Relaxed structures: Tm2In

Hydrostatic pressure was applied to Tm2In. The atoms and the lattice relaxed at each pressure.

Tm2In (P63/mmc), spin-polarized, relaxed in PBEsol:
{"group": "P6_3/mmc", "cell": {"a": 5.299, "c": 6.746}, "sites": [["In", "2d", "1/3", "2/3", 0.75], ["Tm", "2a", 0, 0, 0], ["Tm", "2c", "1/3", "2/3", 0.25]]}

Tm2In (P63/mmc), at 3 GPa, spin-polarized, relaxed in PBEsol:
{"group": "P6_3/mmc", "cell": {"a": 5.198, "c": 6.578}, "sites": [["In", "2d", "1/3", "2/3", 0.75], ["Tm", "2a", 0, 0, 0], ["Tm", "2c", "1/3", "2/3", 0.25]]}

Tm2In (P63/mmc), at 4 GPa, spin-polarized, relaxed in PBEsol:
{"group": "P6_3/mmc", "cell": {"a": 5.17, "c": 6.528}, "sites": [["In", "2d", "1/3", "2/3", 0.75], ["Tm", "2a", 0, 0, 0], ["Tm", "2c", "1/3", "2/3", 0.25]]}

Tm2In (P63/mmc), at 4 GPa, spin-polarized, relaxed in r2SCAN:
{"group": "P6_3/mmc", "cell": {"a": 5.211, "c": 6.658}, "sites": [["In", "2d", "1/3", "2/3", 0.75], ["Tm", "2a", 0, 0, 0], ["Tm", "2c", "1/3", "2/3", 0.25]]}
